Crystal record: Rb4Te3Se (Pm)

Rb4Te3Se was modelled from CsTe (Pbam) by replacing 25% of the Te by Se in an ordered pattern, then replacing Cs by Rb.

Method
r2SCAN: meta-GGA DFT (VASP), gave the structure
HSE06: hybrid DFT (VASP), at the r2SCAN geometry
PBEsol: plane-wave DFT (GPAW), relaxed for itself

Computing times, on virtual CPUs of a shared Intel Xeon server
Method | k-points | One run
r2SCAN (VASP) | 4×2×5 | not given
PBEsol (GPAW) | 4×2×5 | 1.9 min on 2 CPUs
revTPSS (VASP) | 4×2×5 | not given
TASK (VASP) | 4×2×5 | not given
Hartree-Fock (VASP) | 3×1×3 | not given
HSE06 (VASP) | 3×1×3 | not given
One run is the wall time to compute the 8-atom cell from scratch, at fixed geometry with those k-points, plus any analysis of its bands, orbitals and charges, which differs between methods.

Spin-orbit coupling is left out of the properties listed below, though the crystal holds Te. Optical values are for the mean permittivity over polarisations, from direct transitions, broadened by 0.1 eV or more, and lack excitons, local fields and phonons. They have a k-mesh of their own (6×4×8), which can leave them a few per cent off. For HSE06 they come from the transitions of r2SCAN, all moved by the difference between the direct gaps, which can jump by a few tenths of an eV where that gap changes its k-point or its bands. The onset of absorption is not the band gap. In tests on known crystals, it was typically 23% too low in PBEsol and 8% too low in r2SCAN, but 9% too high with the hybrid HSE06.

Structure
data_Rb4Te3Se
_symmetry_space_group_name_H-M 'Pm'
_symmetry_Int_Tables_number 6
_cell_length_a 5.868
_cell_length_b 4.818
_cell_length_c 10.999
_cell_angle_alpha 90
_cell_angle_beta 90.68
_cell_angle_gamma 90
loop_
_atom_site_label
_atom_site_fract_x
_atom_site_fract_y
_atom_site_fract_z
Se1 0.1181 0.5 0.4056
Te1 0.8553 0.5 0.5981
Te2 0.6484 0.5 0.1034
Te3 0.3607 0.5 0.8953
Rb1 0.1759 0 0.1446
Rb2 0.8351 0 0.8645
Rb3 0.6844 0 0.3649
Rb4 0.3221 0 0.6235

Properties
Band gap (eV): r2SCAN gives 1.16, HSE06 gives 1.68, PBEsol gives 0.81
Formation energy (eV/atom): r2SCAN gives −1.038, PBEsol gives −0.824
Volume per atom (Å³): r2SCAN gives 38.87, PBEsol gives 36.59
Onset of strong absorption (10 per μm), in eV: r2SCAN gives 1.88, HSE06 gives 2.38, PBEsol gives 1.58

In r2SCAN the gap is indirect; the valence edge is mainly Te p. Hartree-Fock typically makes a semiconductor's gap 5.9 eV too wide. Hartree-Fock in the program VASP disagrees on the band gap, giving 7.24 eV.

Stability
At 0 K, PBEsol finds no imaginary vibration at the zone centre.